Crystal record: CuMgPdSn (F-43m)

CuMgPdSn was derived from LiMgPdSn (F-43m) by replacing Li by Cu.

How was it computed?
We optimised the atoms and lattice with plane-wave PBEsol in VASP, keeping the symmetry. For comparison we relaxed it with the machine-learned potential PET-OMAD-S.

Computing times, on virtual CPUs of a shared Intel Xeon server
Method | k-points | One run
PBEsol (VASP) | 10×10×10 | not given
r2SCAN (GPAW) | 10×10×10 | 3.6 min on 2 CPUs
PET-OMAD-S | n/a | under 1 s on 1 CPU
One run is the wall time to compute the 4-atom cell from scratch, at fixed geometry with those k-points, plus any analysis of its bands, orbitals and charges, which differs between methods.

The thermal expansion is from quasi-harmonic theory to first order, for the perfect crystal. Against 85 measured crystals, PBEsol's mean coefficient was typically 8% off in insulators and 12% in metals, mostly too low, and one time in ten a quarter off or more. The phonons were computed in supercells, with k-meshes of their own and a smearing of 0.3 eV. The learned potential's expansion is only a rough guide: typically 10% off PBEsol's, and at times a third or more. A metal's electrons add a small part, which the learned potential leaves out. The heat capacity is that of harmonic phonons and any free electrons at the static lattice, with the work of expansion. Against 97 measured crystals, PBEsol's heat capacity was typically 1.5% off, and one time in ten 5% or more.

Where are the atoms?
The crystal is cubic (F-43m). Its primitive cell in POSCAR format:
CuMgPdSn
1.0
0 3.1823 3.1823
3.1823 0 3.1823
3.1823 3.1823 0
Cu Mg Pd Sn
1 1 1 1
Direct
0.75 0.75 0.75
0.5 0.5 0.5
0.25 0.25 0.25
0 0 0

What does the calculation predict?
Property | Method and value
Formation energy (eV/atom) | PBEsol gives −0.402, PET-OMAD-S gives −0.405
Volume per atom (Å³) | PBEsol gives 16.11, PET-OMAD-S gives 16.02
Mean linear thermal expansion coefficient at 300 K (10⁻⁶/K) | PBEsol gives 21.6, PET-OMAD-S gives 23.3
Heat capacity at constant pressure at 300 K (J/(K·mol of atoms)) | PBEsol gives 25.4, PET-OMAD-S gives 25.3

It has no band gap in PBEsol.

What is known of its stability?
At 0 K, PBEsol finds no imaginary vibration at the zone centre.